Relaxed structures: TiCrCo4

Biaxial strain was applied to TiCrCo4 in the (001) plane. Positive strain is tensile. The atoms and the rest of the lattice relaxed, so that the only stress is the imposed one.

TiCrCo4 (F-43m), -0.75% biaxial strain in the (001) plane, spin-polarized, relaxed in PBE (GPAW):
{"group": "I-4m2", "cell": {"a": 4.655, "c": 6.67}, "sites": [["Co", "8i", 0, 0.2488, 0.6245], ["Cr", "2c", 0, 0.5, 0.25], ["Ti", "2a", 0, 0, 0]]}

TiCrCo4 (F-43m), -1.5% biaxial strain in the (001) plane, spin-polarized, relaxed in PBE (GPAW):
{"group": "I-4m2", "cell": {"a": 4.619, "c": 6.713}, "sites": [["Co", "8i", 0, 0.2487, 0.6246], ["Cr", "2c", 0, 0.5, 0.25], ["Ti", "2a", 0, 0, 0]]}

TiCrCo4 (F-43m), -2.25% biaxial strain in the (001) plane, spin-polarized, relaxed in PBE (GPAW):
{"group": "I-4m2", "cell": {"a": 4.584, "c": 6.762}, "sites": [["Co", "8i", 0, 0.2486, 0.6246], ["Cr", "2c", 0, 0.5, 0.25], ["Ti", "2a", 0, 0, 0]]}

TiCrCo4 (F-43m), -2.25% biaxial strain in the (001) plane, other dimensions held, spin-polarized, relaxed in PBE (GPAW):
{"group": "I-4m2", "cell": {"a": 4.584, "c": 6.632}, "sites": [["Co", "8i", 0, 0.2486, 0.6245], ["Cr", "2c", 0, 0.5, 0.25], ["Ti", "2a", 0, 0, 0]]}
